Relaxed structures: GeSi6

The amount of As in GeSi6 was varied, by putting it in place of one Si atom (site 2 of 3) in cells of 70, 28 and 14 atoms. In each cell the atoms and the lattice relaxed.

GeSi6 (I41/amd), relaxed in r2SCAN (our DFT code):
{"group": "I4_1/amd", "origin": 2, "cell": {"a": 3.873, "c": 38.246}, "sites": [["Ge", "4b", 0, 0.25, 0.375], ["Si", "8e", 0, 0.25, 0.0884], ["Si", "8e", 0, 0.25, 0.2323], ["Si", "8e", 0, 0.25, 0.8031]]}

GeSi6 (I41/amd), relaxed in PBEsol (our DFT code):
{"group": "I4_1/amd", "origin": 2, "cell": {"a": 3.868, "c": 38.158}, "sites": [["Ge", "4b", 0, 0.25, 0.375], ["Si", "8e", 0, 0.25, 0.0883], ["Si", "8e", 0, 0.25, 0.2323], ["Si", "8e", 0, 0.25, 0.8031]]}

GeSi6 (I41/amd), relaxed in rev-vdW-DF2 (Quantum ESPRESSO):
{"group": "I4_1/amd", "origin": 2, "cell": {"a": 3.886, "c": 38.352}, "sites": [["Ge", "4b", 0, 0.25, 0.375], ["Si", "8e", 0, 0.25, 0.0883], ["Si", "8e", 0, 0.25, 0.2323], ["Si", "8e", 0, 0.25, 0.8031]]}

GeSi6 (I41/amd), relaxed in HSE06 (our DFT code):
{"group": "I4_1/amd", "origin": 2, "cell": {"a": 3.871, "c": 38.242}, "sites": [["Ge", "4a", 0, 0.25, 0.875], ["Si", "8e", 0, 0.25, 0.0177], ["Si", "8e", 0, 0.25, 0.1617], ["Si", "8e", 0, 0.25, 0.3031]]}

As substituting for Si (site 2 of 3) in GeSi6 (I41/amd), 1.67% As, relaxed in r2SCAN (our DFT code):
70
Lattice="-7.7425 3.8722 0 -3.8712 -7.7442 0 -1.9357 5.8082 19.13" pbc="T T T"
Ge -3.869 -3.874 0.001
Ge -7.745 0.002 0.001
Ge 0 0 0.002
Si -9.672 -3.859 1.4
Si -5.813 -3.86 1.398
Si -9.678 0 1.405
Si -5.801 -0.012 1.398
Si -1.941 -0.014 1.4
Si -5.751 -5.808 2.714
Si -9.684 -1.932 2.749
Si -1.93 -1.94 2.749
Si -5.862 1.936 2.714
Si -5.807 -1.936 2.751
Si -11.606 -1.934 4.12
Si -7.745 -1.928 4.092
Si -3.869 -1.944 4.092
Si -7.751 1.934 4.12
As -3.871 1.936 4.106
Si -3.867 -3.866 5.464
Si -7.743 -3.816 5.501
Si -3.871 -0.056 5.501
Si -7.747 -0.006 5.464
Si -7.743 3.872 5.463
Si -5.793 -3.877 6.82
Si -9.678 0 6.816
Si -5.821 0.005 6.82
Si -1.923 0.006 6.823
Si -5.819 3.866 6.823
Si -9.675 -1.934 8.158
Si -5.807 -1.936 8.157
Si -9.681 1.934 8.158
Si -5.807 1.935 8.167
Si -1.935 1.937 8.167
Ge -7.742 -1.935 9.564
Ge -3.872 -1.937 9.564
Ge -7.746 1.938 9.566
Ge -3.871 1.936 9.569
Ge -7.739 5.807 9.566
Si -11.613 0 10.968
Si -7.743 0 10.968
Si -3.872 -0.001 10.969
Si -7.743 3.872 10.97
Si -3.871 3.873 10.969
Si -9.678 0 12.314
Si -5.808 0 12.313
Si -9.679 3.872 12.314
Si -5.806 3.872 12.314
Si -1.935 3.872 12.313
Si -5.807 -1.936 13.668
Si -9.678 1.936 13.669
Si -5.807 1.936 13.668
Si -9.679 5.808 13.668
Si -5.807 5.809 13.669
Si -7.742 -1.937 15.025
Si -11.614 1.937 15.025
Si -7.742 1.936 15.025
Si -3.871 1.936 15.025
Si -7.743 5.809 15.025
Si -7.741 -0.001 16.379
Si -11.613 3.873 16.38
Si -7.743 3.872 16.378
Si -3.872 3.871 16.38
Si -7.744 7.745 16.379
Si -9.678 0 17.721
Si -5.806 0.001 17.726
Si -9.677 3.875 17.724
Si -5.808 3.87 17.724
Si -9.679 7.744 17.726
Ge -9.679 1.936 19.123
Ge -5.806 5.809 19.123

As substituting for Si (site 2 of 3) in GeSi6 (I41/amd), 1.67% As, relaxed in PBEsol (our DFT code):
70
Lattice="-7.7304 3.8659 0 -3.865 -7.7315 0 -1.9327 5.7987 19.0963" pbc="T T T"
Ge -3.863 -3.868 0.001
Ge -7.732 0.003 0.001
Ge 0 0 0.002
Si -9.656 -3.851 1.4
Si -5.805 -3.853 1.396
Si -9.663 0 1.404
Si -5.791 -0.013 1.396
Si -1.939 -0.014 1.4
Si -5.742 -5.798 2.71
Si -9.67 -1.928 2.745
Si -5.798 -1.933 2.747
Si -1.925 -1.937 2.745
Si -5.854 1.932 2.71
Si -11.587 -1.93 4.115
Si -7.733 -1.925 4.084
Si -3.862 -1.941 4.084
Si -7.738 1.93 4.115
As -3.865 1.933 4.099
Si -3.86 -3.858 5.455
Si -7.731 -3.81 5.492
Si -3.865 -0.056 5.492
Si -7.735 -0.007 5.455
Si -7.73 3.866 5.453
Si -5.783 -3.872 6.807
Si -9.663 0 6.803
Si -5.813 0.006 6.807
Si -1.919 0.007 6.811
Si -5.811 3.859 6.811
Si -9.659 -1.931 8.142
Si -5.798 -1.933 8.14
Si -9.666 1.931 8.142
Si -5.798 1.932 8.152
Si -1.932 1.934 8.152
Ge -7.73 -1.932 9.547
Ge -3.866 -1.934 9.547
Ge -7.735 1.935 9.55
Ge -7.726 5.797 9.55
Ge -3.865 1.933 9.553
Si -11.594 0 10.951
Si -7.731 0 10.951
Si -3.866 -0.002 10.952
Si -7.73 3.866 10.954
Si -3.864 3.868 10.952
Si -9.663 0 12.294
Si -5.799 0 12.293
Si -9.664 3.865 12.294
Si -5.797 3.866 12.294
Si -1.931 3.866 12.293
Si -5.798 -1.933 13.645
Si -9.663 1.933 13.645
Si -5.797 1.933 13.645
Si -9.663 5.799 13.645
Si -5.798 5.799 13.645
Si -7.73 -1.934 14.998
Si -11.596 1.934 14.998
Si -7.73 1.933 14.997
Si -3.865 1.933 14.998
Si -7.731 5.799 14.997
Si -7.728 -0.001 16.348
Si -11.595 3.867 16.349
Si -7.73 3.866 16.347
Si -3.866 3.865 16.349
Si -7.732 7.732 16.348
Si -9.663 0 17.685
Si -5.797 0 17.693
Si -9.661 3.869 17.69
Si -5.799 3.863 17.69
Si -9.664 7.732 17.693
Ge -9.664 1.933 19.087
Ge -5.797 5.799 19.087

As substituting for Si (site 2 of 3) in GeSi6 (I41/amd), 1.67% As, relaxed in HSE06 (our DFT code):
70
Lattice="-7.7371 3.8683 0 -3.8681 -7.7357 0 -1.9345 5.802 19.1426" pbc="T T T"
Ge -3.866 -3.87 0
Ge -7.739 0.003 0
Ge 0 0 0
Si -9.666 -3.853 1.402
Si -5.809 -3.855 1.399
Si -9.671 0 1.407
Si -5.797 -0.013 1.399
Si -1.939 -0.014 1.402
Si -5.749 -5.802 2.717
Si -5.857 1.934 2.717
Si -9.678 -1.929 2.753
Si -5.803 -1.934 2.754
Si -1.927 -1.938 2.753
Si -11.598 -1.931 4.123
Si -7.74 -1.927 4.094
Si -3.866 -1.94 4.094
Si -7.744 1.932 4.123
As -3.869 1.934 4.108
Si -3.864 -3.86 5.468
Si -7.737 -3.814 5.505
Si -3.868 -0.053 5.505
Si -7.742 -0.007 5.468
Si -7.737 3.868 5.467
Si -5.788 -3.873 6.824
Si -9.671 0 6.82
Si -5.818 0.006 6.824
Si -1.921 0.006 6.828
Si -5.816 3.862 6.828
Si -9.668 -1.932 8.163
Si -5.803 -1.934 8.161
Si -9.674 1.933 8.163
Si -5.804 1.933 8.172
Si -1.933 1.935 8.172
Ge -7.736 -1.933 9.572
Ge -3.869 -1.934 9.572
Ge -7.741 1.936 9.575
Ge -3.869 1.934 9.576
Ge -7.733 5.801 9.575
Si -11.605 0.001 10.98
Si -7.738 0 10.98
Si -3.869 -0.001 10.98
Si -7.737 3.868 10.982
Si -3.868 3.869 10.98
Si -9.671 0 12.325
Si -5.803 0 12.324
Si -9.672 3.868 12.325
Si -5.802 3.868 12.325
Si -1.934 3.868 12.324
Si -5.803 -1.934 13.678
Si -9.671 1.934 13.679
Si -5.803 1.934 13.678
Si -9.672 5.802 13.678
Si -5.803 5.802 13.679
Si -7.737 -1.934 15.034
Si -11.606 1.935 15.034
Si -7.737 1.934 15.033
Si -3.869 1.934 15.034
Si -7.737 5.802 15.033
Si -7.736 0 16.386
Si -11.605 3.869 16.388
Si -7.737 3.868 16.386
Si -3.869 3.867 16.388
Si -7.739 7.737 16.386
Si -9.671 0 17.728
Si -5.802 0.001 17.733
Si -9.67 3.872 17.731
Si -5.804 3.865 17.731
Si -9.672 7.736 17.733
Ge -9.672 1.935 19.133
Ge -5.802 5.802 19.133

As substituting for Si (site 2 of 3) in GeSi6 (I41/amd), 4.17% As, relaxed in r2SCAN (our DFT code):
28
Lattice="-3.8726 3.8741 0 -3.8701 -3.8716 0 1.9351 1.9358 19.1653" pbc="T T T"
Si -5.807 0.002 1.391
Si -1.936 0.001 1.389
Si -1.986 -1.935 2.711
Si -1.885 1.937 2.711
Si -3.871 -1.935 4.112
As -3.872 1.938 4.111
Si -3.871 -0.054 5.518
Si 0 0.055 5.518
Si -5.807 0.002 6.847
Si -1.936 0.001 6.847
Si -1.937 -1.936 8.186
Si -1.934 1.937 8.186
Ge -3.872 1.938 9.594
Ge -0.001 1.936 9.592
Si -3.871 0 10.996
Si -0.001 0.001 10.996
Si -1.936 0.001 12.341
Si -1.937 3.874 12.34
Si -1.934 -1.936 13.695
Si -1.937 1.937 13.695
Si -0.001 1.936 15.049
Si -3.872 1.938 15.051
Si -3.869 0.001 16.404
Si -0.002 0.001 16.404
Si -1.936 0.001 17.748
Si -1.937 3.874 17.745
Ge -1.935 -1.935 19.152
Ge -1.937 1.936 19.152

As substituting for Si (site 2 of 3) in GeSi6 (I41/amd), 4.17% As, relaxed in PBEsol (our DFT code):
28
Lattice="-3.867 3.8678 0 -3.8642 -3.865 0 1.9321 1.9325 19.1284" pbc="T T T"
Si -5.798 0.002 1.388
Si -1.933 0.001 1.386
Si -1.982 -1.932 2.706
Si -1.883 1.933 2.706
Si -3.865 -1.932 4.104
As -3.866 1.935 4.104
Si -3.865 -0.053 5.508
Si 0 0.054 5.508
Si -5.798 0.002 6.834
Si -1.933 0.001 6.835
Si -1.935 -1.933 8.169
Si -1.93 1.934 8.169
Ge -3.866 1.935 9.576
Ge -0.001 1.933 9.576
Si -3.865 0 10.979
Si -0.001 0.001 10.979
Si -1.933 0.001 12.319
Si -1.934 3.867 12.319
Si -1.932 -1.932 13.669
Si -1.934 1.934 13.669
Si -3.866 1.935 15.021
Si -0.001 1.933 15.019
Si -3.864 0.001 16.37
Si -0.002 0.001 16.37
Si -1.933 0.001 17.709
Si -1.934 3.867 17.708
Ge -1.932 -1.931 19.113
Ge -1.934 1.932 19.113

As substituting for Si (site 2 of 3) in GeSi6 (I41/amd), 4.17% As, relaxed in HSE06 (our DFT code):
28
Lattice="-3.8692 3.8709 0 -3.8697 -3.8714 0 1.9348 1.9357 19.1462" pbc="T T T"
Si -5.804 0 1.393
Si -1.935 0 1.393
Si -1.989 -1.936 2.71
Si -1.88 1.936 2.71
Si -3.87 -1.936 4.107
As -3.869 1.935 4.111
Si -3.87 -0.062 5.512
Si 0 0.062 5.512
Si -5.804 0 6.835
Si -1.935 0 6.835
Si -1.938 -1.936 8.173
Si -1.931 1.936 8.173
Ge -3.869 1.935 9.581
Ge 0 1.936 9.582
Si -3.869 -0.001 10.987
Si 0 0 10.987
Si -1.935 0 12.331
Si -1.934 3.871 12.33
Si -5.803 1.935 13.682
Si -1.935 1.936 13.682
Si -3.869 1.935 15.035
Si 0 1.936 15.034
Si -3.869 -0.001 16.386
Si -0.001 0.001 16.386
Si -1.935 0 17.729
Si -1.934 3.871 17.728
Ge -1.935 -1.934 19.135
Ge -1.935 1.934 19.135

As substituting for Si (site 2 of 3) in GeSi6 (I41/amd), 8.33% As, relaxed in r2SCAN (our DFT code):
14
Lattice="0 -3.8852 0 -3.8938 0 0 1.9469 -1.9426 -19.0626" pbc="T T T"
Si 0 -1.943 -17.67
Si 0 -3.885 -16.386
As -1.947 -3.885 -14.978
Si -1.947 -1.943 -13.543
Si 0 -1.943 -12.259
Si 0 -3.885 -10.929
Ge -1.947 -3.885 -9.527
Si -1.947 -1.943 -8.128
Si 0 -1.943 -6.792
Si 0 -3.885 -5.441
Si -1.947 -3.885 -4.093
Si -1.947 -1.943 -2.744
Si 0 -1.943 -1.41
Ge 0 -3.885 -0.006

As substituting for Si (site 2 of 3) in GeSi6 (I41/amd), 8.33% As, relaxed in PBEsol (our DFT code):
14
Lattice="0 -3.8805 0 -3.89 0 0 1.945 -1.9402 -19.0064" pbc="T T T"
Si 0 -1.94 -17.624
Si 0 -3.88 -16.342
As -1.945 -3.88 -14.931
Si -1.945 -1.94 -13.498
Si 0 -1.94 -12.217
Si 0 -3.88 -10.893
Ge -1.945 -3.88 -9.495
Si -1.945 -1.94 -8.098
Si 0 -1.94 -6.769
Si 0 -3.88 -5.423
Si -1.945 -3.88 -4.083
Si -1.945 -1.94 -2.74
Si 0 -1.94 -1.414
Ge 0 -3.88 -0.013

As substituting for Si (site 2 of 3) in GeSi6 (I41/amd), 8.33% As, relaxed in rev-vdW-DF2 (Quantum ESPRESSO):
14
Lattice="0 -3.903 0 -3.9206 0 0 1.9603 -1.9515 -19.1013" pbc="T T T"
Si 0 -1.951 -17.718
Si 0 -3.903 -16.425
As -1.96 -3.903 -15.008
Si -1.96 -1.951 -13.559
Si 0 -1.951 -12.276
Si 0 -3.903 -10.943
Ge -1.96 -3.903 -9.541
Si -1.96 -1.951 -8.137
Si 0 -1.951 -6.804
Si 0 -3.903 -5.45
Si -1.96 -3.903 -4.106
Si -1.96 -1.951 -2.754
Si 0 -1.951 -1.422
Ge 0 -3.903 -0.015

As substituting for Si (site 2 of 3) in GeSi6 (I41/amd), 8.33% As, relaxed in HSE06 (our DFT code):
14
Lattice="0 -3.8762 0 -3.8995 0 0 1.9498 -1.9381 -19.0528" pbc="T T T"
Ge -1.95 -1.938 -19.039
Si 0 -1.938 -17.637
Si 0 -3.876 -16.34
As -1.95 -3.876 -14.977
Si -1.95 -1.938 -13.56
Si 0 -1.938 -12.278
Si 0 -3.876 -10.945
Ge -1.95 -3.876 -9.538
Si -1.95 -1.938 -8.129
Si 0 -1.938 -6.792
Si 0 -3.876 -5.438
Si -1.95 -3.876 -4.087
Si -1.95 -1.938 -2.736
Si 0 -1.938 -1.4
